Relaxed structures: La8Ru3Pt2

One point defect at a time was put into La8Ru3Pt2: Ru vacancy (6-fold site); Ru vacancy (7-fold site); Pt-on-La antisite (site 2 of 4). The perfect cell has 26 atoms. Its lattice was held, and the atoms relaxed.

A neutral Ru vacancy (6-fold site) in La8Ru3Pt2 (P-1), 26-atom cell, relaxed in r2SCAN:
{"group": "P-1", "cell": {"a": 8.738, "b": 9.144, "c": 10.647, "alpha": 91.61, "beta": 96.23, "gamma": 107.01}, "sites": [["La", "2i", 0.0544, 0.2607, 0.1588], ["La", "2i", 0.0962, 0.8588, 0.228], ["La", "2i", 0.161, 0.3927, 0.5194], ["La", "2i", 0.2257, 0.9613, 0.5998], ["La", "2i", 0.2673, 0.5372, 0.9074], ["La", "2i", 0.345, 0.1133, 0.9782], ["La", "2i", 0.4057, 0.6327, 0.2764], ["La", "2i", 0.4381, 0.2352, 0.3372], ["Pt", "2i", 0.0376, 0.5365, 0.2897], ["Pt", "2i", 0.458, 0.9542, 0.208], ["Ru", "1h", 0.5, 0.5, 0.5], ["Ru", "2i", 0.0845, 0.0761, 0.3842], ["Ru", "2i", 0.389, 0.3813, 0.0815]]}

A neutral Ru vacancy (6-fold site) in La8Ru3Pt2 (P-1), 26-atom cell, relaxed in PBEsol:
{"group": "P-1", "cell": {"a": 8.606, "b": 9.048, "c": 10.453, "alpha": 91.11, "beta": 96.22, "gamma": 107.51}, "sites": [["La", "2i", 0.0567, 0.2587, 0.1584], ["La", "2i", 0.0926, 0.8543, 0.2239], ["La", "2i", 0.1603, 0.3888, 0.5209], ["La", "2i", 0.2294, 0.9551, 0.5958], ["La", "2i", 0.2676, 0.5487, 0.9094], ["La", "2i", 0.3379, 0.107, 0.9748], ["La", "2i", 0.4089, 0.6317, 0.2745], ["La", "2i", 0.4375, 0.234, 0.3365], ["Pt", "2i", 0.0387, 0.5332, 0.2894], ["Pt", "2i", 0.4545, 0.9533, 0.2059], ["Ru", "1h", 0.5, 0.5, 0.5], ["Ru", "2i", 0.0861, 0.075, 0.3844], ["Ru", "2i", 0.3903, 0.3802, 0.0815]]}

A neutral Ru vacancy (7-fold site) in La8Ru3Pt2 (P-1), 26-atom cell, relaxed in r2SCAN:
25
Lattice="7.7836 3.971 -0.0374 5.0589 -3.9679 6.5026 2.7238 -7.9434 -6.5457" pbc="T T T"
Ru 2.684 -7.741 -6.333
La 10.957 -4.114 -3.892
La 3.363 -4.053 -3.833
Ru 9.059 -6.525 -3.36
La 6.97 -7.987 -2.848
La 7.202 -4.073 -2.724
Pt 12.155 -3.922 -1.229
Pt 4.47 0.054 -1.161
La 9.81 -5.877 -0.688
La 9.859 -9.928 -0.606
La 9.865 -2.048 -0.642
La 2.105 -1.882 -0.504
Ru 7.812 -3.793 -0.249
La 13.426 -6.046 0.461
La 5.687 -5.851 0.486
La 5.77 -1.977 0.566
La 5.721 2.05 0.597
Pt 11.1 -7.838 1.137
Pt 3.392 -3.962 1.101
La 8.321 -4.045 2.699
La 8.644 -0.136 2.822
Ru 6.454 -6.446 3.254
Ru 6.52 -1.597 3.253
La 12.16 -3.975 3.694
La 4.651 -3.975 3.76

A neutral Ru vacancy (7-fold site) in La8Ru3Pt2 (P-1), 26-atom cell, relaxed in PBEsol:
25
Lattice="7.6787 3.8851 -0.004 5.0184 -3.882 6.4511 2.6601 -7.773 -6.4622" pbc="T T T"
La 10.786 -4.017 -3.781
La 3.359 -3.979 -3.725
Ru 8.965 -6.338 -3.278
La 6.816 -7.865 -2.838
La 7.114 -4.022 -2.677
Pt 11.969 -3.846 -1.159
Pt 4.379 0.056 -1.148
La 9.709 -9.705 -0.558
La 9.661 -5.771 -0.619
La 9.714 -1.972 -0.607
La 2.049 -1.847 -0.495
Ru 7.716 -3.723 -0.159
Ru 7.631 -11.459 0.142
La 13.272 -5.872 0.544
La 5.646 -5.745 0.509
La 5.699 -1.926 0.57
La 5.665 2.01 0.588
Pt 3.371 -3.876 1.101
Pt 10.987 -7.673 1.18
La 8.206 -3.94 2.694
La 8.578 -0.09 2.855
Ru 6.374 -6.301 3.244
Ru 6.405 -1.567 3.241
La 4.595 -3.906 3.739
La 11.97 -3.927 3.676

A neutral Pt-on-La antisite (site 2 of 4) in La8Ru3Pt2 (P-1), 26-atom cell, relaxed in r2SCAN:
26
Lattice="7.7836 3.971 -0.0374 5.0589 -3.9679 6.5026 2.7238 -7.9434 -6.5457" pbc="T T T"
La 10.817 -3.794 -3.933
La 3.496 -3.915 -3.804
Ru 9.184 -6.38 -3.437
Ru 8.677 -1.696 -3.171
La 6.926 -8.191 -2.975
La 7.306 -3.699 -2.851
Pt 12.189 -3.896 -1.317
Pt 4.295 -0.016 -1.157
Pt 7.64 0.052 -1.007
La 9.858 -5.964 -0.885
La 9.772 -9.995 -0.754
La 2.095 -1.952 -0.669
La 9.82 -1.943 -0.63
Ru 7.915 -4.102 0.259
La 5.878 -1.989 0.449
La 5.749 2.046 0.363
La 5.825 -5.909 0.548
La 13.342 -5.841 0.594
Pt 11.102 -7.92 0.915
Pt 3.487 -3.925 1.105
La 8.432 0.221 2.329
La 8.429 -4.018 2.619
Ru 6.473 -6.917 3.221
Ru 6.304 -1.397 3.171
La 4.589 -4.289 3.768
Ru 4.98 -3.823 6.243

A neutral Pt-on-La antisite (site 2 of 4) in La8Ru3Pt2 (P-1), 26-atom cell, relaxed in PBEsol:
26
Lattice="7.6787 3.8851 -0.004 5.0184 -3.882 6.4511 2.6601 -7.773 -6.4622" pbc="T T T"
La 10.644 -3.746 -3.846
La 3.515 -3.925 -3.64
Ru 8.989 -6.263 -3.304
Ru 8.643 -1.549 -3.246
La 6.794 -7.897 -2.932
La 7.148 -3.513 -2.782
Pt 7.288 0.034 -1.41
Pt 11.97 -3.786 -1.266
Pt 4.369 -0.036 -1.191
La 9.693 -9.789 -0.687
La 9.647 -5.77 -0.718
La 2.028 -1.929 -0.607
La 9.577 -1.845 -0.611
Ru 7.758 -3.95 0.18
La 5.71 1.957 0.437
La 13.232 -5.781 0.521
La 5.779 -1.948 0.511
La 5.7 -5.828 0.56
Pt 10.992 -7.769 0.955
Pt 3.401 -3.856 1.122
La 8.328 -3.974 2.655
La 8.431 0.142 2.684
Ru 6.434 -6.605 3.224
Ru 6.314 -1.426 3.183
La 4.585 -4.277 3.716
Ru 4.997 -3.795 6.303
